Ti2CoRuPt2Al2 (C222)

This crystal was modelled from TiCoPtAl (I-4m2) by replacing 50% of the Co by Ru in an ordered pattern.

How was it computed?
We optimised the atoms and lattice with plane-wave r2SCAN in our DFT code, keeping the symmetry. For comparison we relaxed it with the hybrid HSE06 (our DFT code) and PBEsol (our DFT code).

Computing times, on virtual CPUs of a shared AMD EPYC server
Method | k-points | One run
r2SCAN (our DFT code) | 9×9×7 | 1.8 min on 2 CPUs
PBEsol (our DFT code) | 9×9×7 | 2.1 min on 1 CPU
rSCAN (VASP) | 9×9×7 | not given
TM (VASP) | 9×9×7 | not given
HISS (our DFT code) | 7×7×6 | 1.9 min on 8 CPUs
HSE06 (our DFT code) | 7×7×6 | 1.8 min on 8 CPUs
One run is the wall time to compute the 8-atom cell from scratch, at fixed geometry with those k-points, plus any analysis of its bands, orbitals and charges, which differs between methods.

r2SCAN tends to overstate a metal's moments. HSE06 tends to make a metal's bands too wide and its moments too large, so a GGA is often nearer to measurement. The density of states is a broadened average over interpolated bands, and can be 20% or more from the value at the Fermi level itself. The spins were started parallel, and another order may lie lower.

Where are the atoms?
data_Ti2CoRuPt2Al2
_symmetry_space_group_name_H-M 'C222'
_symmetry_Int_Tables_number 21
_cell_length_a 5.906
_cell_length_b 6.512
_cell_length_c 5.9
_cell_angle_alpha 90
_cell_angle_beta 90
_cell_angle_gamma 90
loop_
_atom_site_label
_atom_site_fract_x
_atom_site_fract_y
_atom_site_fract_z
Al1 0.25 0.25 0.2465
Ti1 0.25 0.25 0.7494
Ru1 0 0.5 0.5
Co1 0 0 0
Pt1 0 0.5 0
Pt2 0 0 0.5

What does the calculation predict?
Property | r2SCAN | HSE06 | PBEsol
Formation energy (eV/atom) | −0.910 | −1.062 | −0.837
Spin moment per atom (μB) | 0.22 | 0.26 | 0.08
Volume per atom (Å³) | 14.18 | 14.15 | 13.86
Bulk modulus (GPa) | n/a | 205 | 211
Density of states within 0.4 eV of E_F (states/eV per atom) | 0.41 | 0.21 | 0.50
Shear modulus (GPa) | n/a | 106 | 76

It has no band gap in r2SCAN. It has none in HISS or HSE06 either. All-electron LDA in the program FLEUR disagrees on the density of states within 0.4 eV of E_F, giving 0.67 states/eV per atom. LDA in the program GPAW disagrees on the density of states within 0.4 eV of E_F, giving 0.66 states/eV per atom.

What is known of its stability?
At 0 K, r2SCAN finds no imaginary vibration at the zone centre.